Relaxed structures: GaAlNP

A uniaxial stress strained GaAlNP along [0001]. Positive strain is tensile. Indices refer to the conventional cell of the ordered crystal (P3m1). The atoms and the rest of the lattice relaxed, so that the only stress is the imposed one.

GaAlNP (P3m1), relaxed in SCAN+rVV10 (VASP):
{"group": "P3m1", "cell": {"a": 3.502, "c": 5.799}, "sites": [["Al", "1a", 0, 0, 0.0458], ["Ga", "1b", "1/3", "2/3", 0.4718], ["N", "1a", 0, 0, 0.3696], ["P", "1b", "1/3", "2/3", 0.8728]]}

GaAlNP (P3m1), +1.5% uniaxial strain along [0001], relaxed in r2SCAN (VASP):
{"group": "P3m1", "cell": {"a": 3.501, "c": 5.886}, "sites": [["Al", "1a", 0, 0, 0.0473], ["Ga", "1b", "1/3", "2/3", 0.4715], ["N", "1a", 0, 0, 0.3687], ["P", "1b", "1/3", "2/3", 0.8725]]}

GaAlNP (P3m1), +1.5% uniaxial strain along [0001], relaxed in PBEsol (VASP):
{"group": "P3m1", "cell": {"a": 3.488, "c": 5.904}, "sites": [["Al", "1a", 0, 0, 0.0485], ["Ga", "1b", "1/3", "2/3", 0.4707], ["N", "1a", 0, 0, 0.3704], ["P", "1b", "1/3", "2/3", 0.8704]]}

GaAlNP (P3m1), +1.5% uniaxial strain along [0001], relaxed in SCAN+rVV10 (VASP):
{"group": "P3m1", "cell": {"a": 3.49, "c": 5.887}, "sites": [["Al", "1a", 0, 0, 0.0477], ["Ga", "1b", "1/3", "2/3", 0.472], ["N", "1a", 0, 0, 0.3685], ["P", "1b", "1/3", "2/3", 0.8718]]}

GaAlNP (P3m1), +1.5% uniaxial strain along [0001], relaxed in HSE06 (VASP):
{"group": "P3m1", "cell": {"a": 3.494, "c": 5.894}, "sites": [["Al", "1a", 0, 0, 0.0482], ["Ga", "1b", "1/3", "2/3", 0.4704], ["N", "1a", 0, 0, 0.3692], ["P", "1b", "1/3", "2/3", 0.8722]]}

GaAlNP (P3m1), +3% uniaxial strain along [0001], relaxed in r2SCAN (VASP):
{"group": "P3m1", "cell": {"a": 3.49, "c": 5.973}, "sites": [["Al", "1a", 0, 0, 0.0485], ["Ga", "1b", "1/3", "2/3", 0.4722], ["N", "1a", 0, 0, 0.3674], ["P", "1b", "1/3", "2/3", 0.872]]}

GaAlNP (P3m1), +3% uniaxial strain along [0001], relaxed in PBEsol (VASP):
{"group": "P3m1", "cell": {"a": 3.477, "c": 5.991}, "sites": [["Al", "1a", 0, 0, 0.0496], ["Ga", "1b", "1/3", "2/3", 0.4715], ["N", "1a", 0, 0, 0.369], ["P", "1b", "1/3", "2/3", 0.8698]]}

GaAlNP (P3m1), +3% uniaxial strain along [0001], relaxed in SCAN+rVV10 (VASP):
{"group": "P3m1", "cell": {"a": 3.482, "c": 5.974}, "sites": [["Al", "1a", 0, 0, 0.0489], ["Ga", "1b", "1/3", "2/3", 0.4717], ["N", "1a", 0, 0, 0.3674], ["P", "1b", "1/3", "2/3", 0.872]]}

GaAlNP (P3m1), +3% uniaxial strain along [0001], relaxed in HSE06 (VASP):
{"group": "P3m1", "cell": {"a": 3.483, "c": 5.981}, "sites": [["Al", "1a", 0, 0, 0.0491], ["Ga", "1b", "1/3", "2/3", 0.4713], ["N", "1a", 0, 0, 0.3679], ["P", "1b", "1/3", "2/3", 0.8718]]}

GaAlNP (P3m1), +4.5% uniaxial strain along [0001], relaxed in r2SCAN (VASP):
{"group": "P3m1", "cell": {"a": 3.481, "c": 6.06}, "sites": [["Al", "1a", 0, 0, 0.0492], ["Ga", "1b", "1/3", "2/3", 0.4729], ["N", "1a", 0, 0, 0.3661], ["P", "1b", "1/3", "2/3", 0.8717]]}

GaAlNP (P3m1), +4.5% uniaxial strain along [0001], relaxed in PBEsol (VASP):
{"group": "P3m1", "cell": {"a": 3.464, "c": 6.078}, "sites": [["Al", "1a", 0, 0, 0.0516], ["Ga", "1b", "1/3", "2/3", 0.4713], ["N", "1a", 0, 0, 0.368], ["P", "1b", "1/3", "2/3", 0.8692]]}

GaAlNP (P3m1), +4.5% uniaxial strain along [0001], relaxed in SCAN+rVV10 (VASP):
{"group": "P3m1", "cell": {"a": 3.474, "c": 6.061}, "sites": [["Al", "1a", 0, 0, 0.0498], ["Ga", "1b", "1/3", "2/3", 0.472], ["N", "1a", 0, 0, 0.3662], ["P", "1b", "1/3", "2/3", 0.872]]}

GaAlNP (P3m1), +4.5% uniaxial strain along [0001], relaxed in HSE06 (VASP):
{"group": "P3m1", "cell": {"a": 3.473, "c": 6.068}, "sites": [["Al", "1a", 0, 0, 0.0503], ["Ga", "1b", "1/3", "2/3", 0.4715], ["N", "1a", 0, 0, 0.3668], ["P", "1b", "1/3", "2/3", 0.8714]]}

GaAlNP (P3m1), +4.5% uniaxial strain along [0001], other dimensions held, relaxed in r2SCAN (VASP):
{"group": "P3m1", "cell": {"a": 3.514, "c": 6.06}, "sites": [["Al", "1a", 0, 0, 0.0485], ["Ga", "1b", "1/3", "2/3", 0.4724], ["N", "1a", 0, 0, 0.366], ["P", "1b", "1/3", "2/3", 0.873]]}

GaAlNP (P3m1), +4.5% uniaxial strain along [0001], other dimensions held, relaxed in PBEsol (VASP):
{"group": "P3m1", "cell": {"a": 3.5, "c": 6.078}, "sites": [["Al", "1a", 0, 0, 0.0501], ["Ga", "1b", "1/3", "2/3", 0.4714], ["N", "1a", 0, 0, 0.3677], ["P", "1b", "1/3", "2/3", 0.8708]]}

GaAlNP (P3m1), +4.5% uniaxial strain along [0001], other dimensions held, relaxed in SCAN+rVV10 (VASP):
{"group": "P3m1", "cell": {"a": 3.502, "c": 6.061}, "sites": [["Al", "1a", 0, 0, 0.0491], ["Ga", "1b", "1/3", "2/3", 0.4719], ["N", "1a", 0, 0, 0.366], ["P", "1b", "1/3", "2/3", 0.8731]]}

GaAlNP (P3m1), +4.5% uniaxial strain along [0001], other dimensions held, relaxed in HSE06 (VASP):
{"group": "P3m1", "cell": {"a": 3.505, "c": 6.068}, "sites": [["Al", "1a", 0, 0, 0.0493], ["Ga", "1b", "1/3", "2/3", 0.4714], ["N", "1a", 0, 0, 0.3665], ["P", "1b", "1/3", "2/3", 0.8728]]}
